Computed properties of CeZrS4 (P4/nmm)

CeZrS4 was derived from CeO2 (Fm-3m) by replacing O by S, then making a 2 + 2 superlattice of Ce and Zr (001) planes.

r2SCAN: meta-GGA DFT (VASP), gave the structure
HSE06: hybrid DFT (VASP), at the r2SCAN geometry
PBEsol: plane-wave DFT (VASP), relaxed for itself
MS-PBEl: meta-GGA DFT (VASP), relaxed for itself

Computing times, on virtual CPUs of a shared Intel Xeon server
Method | k-points | One run
r2SCAN (VASP) | 6×6×2 | 9.1 min on 12 CPUs
PBEsol (VASP) | 6×6×2 | 3.3 min on 4 CPUs
MS-PBEl (VASP) | 6×6×2 | 4.8 min on 4 CPUs
HSE06 (VASP) | 3×3×1 | 4 min on 4 CPUs
One run is the wall time to compute the 12-atom cell from scratch, at fixed geometry with those k-points, plus any analysis of its bands, orbitals and charges, which differs between methods.

A machine-learned potential finds that this structure, once disturbed, distorts and gains at least 75 meV per atom. The formation energy's elemental references include the S8 molecule. Optical values are for the mean permittivity over polarisations, from direct transitions, broadened by 0.1 eV or more, and lack excitons, local fields and phonons. They have a k-mesh of their own (12×12×4), which can leave them a few per cent off. For HSE06 they come from the transitions of r2SCAN, all moved by the difference between the direct gaps, which can jump by a few tenths of an eV where that gap changes its k-point or its bands. The onset of absorption is not the band gap. In tests on known crystals, it was typically 23% too low in PBEsol and 8% too low in r2SCAN, but 9% too high with the hybrid HSE06. In tests on transparent crystals, the index at 589 nm was typically 11% too high in PBEsol and 6% too high in r2SCAN, and 3 or 4% off with the hybrid HSE06. MS-PBEl is a meta-GGA “made simple”, meant for molecules on metals. MS-PBEl typically makes a semiconductor's gap 0.7 eV too narrow.

The crystal is tetragonal (P4/nmm). Its primitive cell in fractional coordinates:
a, b, c = 4.513, 4.513, 12.881 Å; α, β, γ = 90°, 90°, 90°
S 0.5 0 0.125
S 0.5 0 0.625
S 0 0.5 0.3633
S 0 0.5 0.8867
S 0 0.5 0.125
S 0 0.5 0.625
S 0.5 0 0.3633
S 0.5 0 0.8867
Zr 0 0 0.0033
Zr 0.5 0.5 0.2467
Ce 0 0 0.4964
Ce 0.5 0.5 0.7536

Ce has 8 S at 2.80 to 2.83 Å; Zr has 8 S at 2.71 to 2.75 Å.

Property | r2SCAN | HSE06 | PBEsol | MS-PBEl
Band gap (eV) | 0.11 | 0.74 | 0.00 | 0.10
Formation energy (eV/atom) | −1.764 | n/a | −1.564 | −1.502
Volume per atom (Å³) | 21.86 | n/a | 21.11 | 22.05
Onset of strong absorption (10 per μm), in eV | 1.33 | 2.11 | n/a | 1.31
Reflectance at 589 nm (%) | 36.9 | 41.3 | 38.7 | 35.7
Refractive index at 589 nm | 3.07 | 4.55 | 2.80 | 3.05